Relaxed structures: AgC4N3

In AgC4N3, one Ag atom in 4 was replaced by Be, Er or Lu. All runs used one cell of 32 atoms, in which the atoms and the lattice relaxed.

Be substituting for Ag in AgC4N3 (Ima2), 1 in 4, spin-polarized, relaxed in r2SCAN+D3(BJ) (doubtful):
32
Lattice="0 0.2408 5.9073 -7.5717 0 0 0 -10.333 -0.4149" pbc="T T T"
C -5.679 -6.526 0.34
Ag -5.679 -1.346 0.288
C -1.893 -3.876 0.59
N -1.893 -10.103 0.655
C -6.874 -6.841 0.979
C -4.483 -6.841 0.979
C -3.102 -3.398 1.088
C -0.684 -3.398 1.088
N -5.679 -10.123 1.422
N -3.503 -7.149 1.516
N -0.283 -7.149 1.516
N -7.24 -2.979 1.469
N -4.118 -2.979 1.469
C -1.893 -0.317 2.093
C -5.679 -9.579 2.451
Ag -1.893 -6.532 2.878
Ag -5.679 -3.057 3.247
C -1.893 -0.984 3.314
C -5.679 -8.888 3.679
C -3.1 -1.301 3.938
C -0.686 -1.301 3.938
N -5.679 -5.142 3.963
C -6.907 -8.604 4.279
C -4.451 -8.604 4.279
N -7.24 -1.579 4.431
N -4.118 -1.579 4.431
N -1.893 -5.266 4.536
N -3.305 -8.591 4.577
N -0.481 -8.591 4.577
C -5.679 -5.656 5.007
Be -1.893 -8.908 5.231
C -1.893 -4.531 5.43

Be substituting for Ag in AgC4N3 (Ima2), 1 in 4, spin-polarized, relaxed in rVV10:
32
Lattice="0 0.2135 5.9529 -7.6135 0 0 0 -10.4789 -0.3644" pbc="T T T"
Ag -5.71 -1.336 0.273
C -5.71 -6.632 0.383
C -1.903 -3.926 0.606
N -1.903 -10.228 0.727
C -6.912 -6.956 1.024
C -4.509 -6.956 1.024
C -3.119 -3.437 1.1
C -0.687 -3.437 1.1
N -5.71 -10.259 1.477
N -7.277 -3.01 1.478
N -4.143 -3.01 1.478
N -3.523 -7.278 1.564
N -0.284 -7.278 1.564
C -1.903 -0.315 2.118
C -5.71 -9.717 2.518
Ag -1.903 -6.639 2.931
Ag -5.71 -3.173 3.268
C -1.903 -0.999 3.339
C -5.71 -9.03 3.758
C -3.116 -1.33 3.964
C -0.691 -1.33 3.964
N -5.71 -5.237 4.053
C -6.945 -8.755 4.367
C -4.475 -8.755 4.367
N -7.279 -1.624 4.457
N -4.141 -1.624 4.457
N -1.903 -5.4 4.624
N -3.324 -8.751 4.679
N -0.483 -8.751 4.679
C -5.71 -5.769 5.098
Be -1.903 -9.067 5.34
C -1.903 -4.636 5.505

Be substituting for Ag in AgC4N3 (Ima2), 1 in 4, spin-polarized, relaxed in r2SCAN+D3(BJ)-ATM:
32
Lattice="0 0.2274 5.9039 -7.5705 0 0 0 -10.4187 -0.3878" pbc="T T T"
Ag -5.678 -1.36 0.283
C -5.678 -6.576 0.367
C -1.893 -3.908 0.594
N -1.893 -10.185 0.681
C -6.873 -6.901 1.002
C -4.483 -6.901 1.002
C -3.102 -3.423 1.085
C -0.683 -3.423 1.085
N -5.678 -10.221 1.445
N -3.504 -7.217 1.539
N -0.281 -7.217 1.539
N -7.239 -2.999 1.463
N -4.117 -2.999 1.463
C -1.893 -0.32 2.089
C -5.678 -9.673 2.472
Ag -1.893 -6.613 2.906
Ag -5.678 -3.097 3.243
C -1.893 -0.995 3.306
C -5.678 -8.978 3.699
C -3.1 -1.317 3.928
C -0.686 -1.317 3.928
N -5.678 -5.161 4.01
C -6.906 -8.695 4.3
C -4.45 -8.695 4.3
N -7.24 -1.599 4.421
N -4.116 -1.599 4.421
N -3.304 -8.683 4.599
N -0.481 -8.683 4.599
N -1.893 -5.347 4.566
C -5.678 -5.696 5.042
Be -1.893 -9.001 5.254
C -1.893 -4.594 5.446

Be substituting for Ag in AgC4N3 (Ima2), 1 in 4, spin-polarized, relaxed in HSE06+D3(BJ):
32
Lattice="0 0.1589 5.9242 -7.5428 0 0 0 -10.6862 -0.2584" pbc="T T T"
Ag -5.657 -1.329 0.227
C -5.657 -6.751 0.513
C -1.886 -3.99 0.584
N -1.886 -10.451 0.814
C -6.848 -7.127 1.124
C -4.467 -7.127 1.124
C -3.09 -3.5 1.075
C -0.681 -3.5 1.075
N -7.223 -3.077 1.47
N -4.091 -3.077 1.47
N -5.657 -10.535 1.595
N -3.502 -7.477 1.652
N -0.269 -7.477 1.652
C -1.886 -0.337 2.076
C -5.657 -9.98 2.61
Ag -1.886 -6.892 3.026
Ag -5.657 -3.35 3.169
C -1.886 -1.037 3.277
C -5.657 -9.279 3.833
C -3.086 -1.367 3.908
C -0.686 -1.367 3.908
N -5.657 -5.17 4.33
C -6.886 -9.009 4.435
C -4.428 -9.009 4.435
N -7.241 -1.66 4.434
N -4.074 -1.66 4.434
N -1.886 -5.576 4.658
N -3.296 -9.007 4.759
N -0.476 -9.007 4.759
C -5.657 -5.816 5.285
Be -1.886 -9.334 5.408
C -1.886 -4.787 5.496
